Relaxed structures: SrCaPtCuAl4

The Ca and Sr atoms of SrCaPtCuAl4 were arranged in different patterns on the sites that they share. All patterns used one cell of 24 atoms with 6 of these sites, and the atoms and the lattice relaxed.

SrCaPtCuAl4 (C2), Amm2 order, relaxed in r2SCAN:
{"group": "C2", "cell": {"a": 4.177, "b": 11.029, "c": 7.236, "beta": 90.05}, "sites": [["Al", "4c", 0.0001, 0.6225, 0.6903], ["Al", "4c", 0.0003, 0.2749, 0.1905], ["Ca", "2a", 0, 0.0023, 0], ["Cu", "2b", 0, 0.1767, 0.5], ["Pt", "2a", 0, 0.7308, 0], ["Sr", "2b", 0, 0.9021, 0.5]]}

SrCaPtCuAl4 (C2), Amm2 order, relaxed in PBEsol:
{"group": "C2", "cell": {"a": 4.166, "b": 10.791, "c": 7.185, "beta": 90.05}, "sites": [["Al", "4c", 0.0002, 0.6171, 0.6917], ["Al", "4c", 0.0003, 0.2808, 0.1921], ["Ca", "2a", 0, 0.0051, 0], ["Cu", "2b", 0, 0.1751, 0.5], ["Pt", "2a", 0, 0.7317, 0], ["Sr", "2b", 0, 0.8991, 0.5]]}

SrCaPtCuAl4 (P1), relaxed in PBEsol:
24
Lattice="-0.002 6.226 5.4282 -0.0055 -6.2155 5.4226 7.1875 -4.1452 -0.0068" pbc="T T T"
Al 1.414 -2.084 2.339
Al 5.78 -2.077 2.352
Pt 0.018 -0.004 2.848
Cu 3.597 -2.074 3.563
Al 2.254 -4.146 4.117
Al 4.948 -4.149 4.056
Al 2.246 -0.002 4.133
Al 4.934 0.012 4.204
Sr 0.003 -2.067 5.383
Sr -0.002 2.051 5.391
Sr 3.583 -6.187 6.505
Ca 3.587 -2.074 6.535
Ca 3.599 2.072 6.523
Al 5.783 0.007 7.725
Al 1.392 -4.121 7.794
Al 1.402 0 7.839
Al 5.765 -4.125 7.872
Pt 7.155 -6.202 8.392
Pt -0.003 2.08 8.39
Cu 3.611 0.004 8.906
Cu 3.562 -4.128 9.006
Al 2.228 -2.052 9.572
Al 4.93 -2.069 9.562
Ca 7.17 -4.118 10.782

SrCaPtCuAl4 (C2), C2 order, relaxed in PBEsol:
{"group": "C2", "cell": {"a": 12.448, "b": 10.839, "c": 8.291, "beta": 119.93}, "sites": [["Al", "4c", 0.0619, 0.8891, 0.6877], ["Al", "4c", 0.0656, 0.7272, 0.1959], ["Al", "4c", 0.1018, 0.2117, 0.8037], ["Al", "4c", 0.1038, 0.3741, 0.3132], ["Al", "4c", 0.229, 0.3811, 0.6879], ["Al", "4c", 0.2314, 0.2164, 0.1951], ["Ca", "2a", 0, 0.9949, 0], ["Ca", "4c", 0.1691, 0.1015, 0.4986], ["Cu", "2b", 0, 0.3197, 0.5], ["Cu", "4c", 0.1676, 0.8305, 0.5029], ["Pt", "2a", 0, 0.2617, 0], ["Pt", "4c", 0.1661, 0.7739, 0.9979], ["Sr", "2b", 0, 0.6012, 0.5], ["Sr", "4c", 0.164, 0.496, 0.0013]]}
